Relaxed structures: ZnO

The amount of N in ZnO was varied, by putting it in place of one O atom in cells of 36, 16 and 8 atoms. In each cell the atoms and the lattice relaxed.

N substituting for O in ZnO (P63mc), 25% N, spin-polarized, relaxed in PBEsol (VASP):
8
Lattice="3.1967 0 0 -1.5984 -2.7685 0 0 0 -10.6361" pbc="T T T"
Zn 1.598 -0.923 -10.621
O 1.598 -0.923 -8.624
Zn 0 -1.846 -7.958
O 0 -1.846 -5.99
Zn 1.598 -0.923 -5.302
O 1.598 -0.923 -3.35
Zn 0 -1.846 -2.597
N 0 -1.846 -0.649
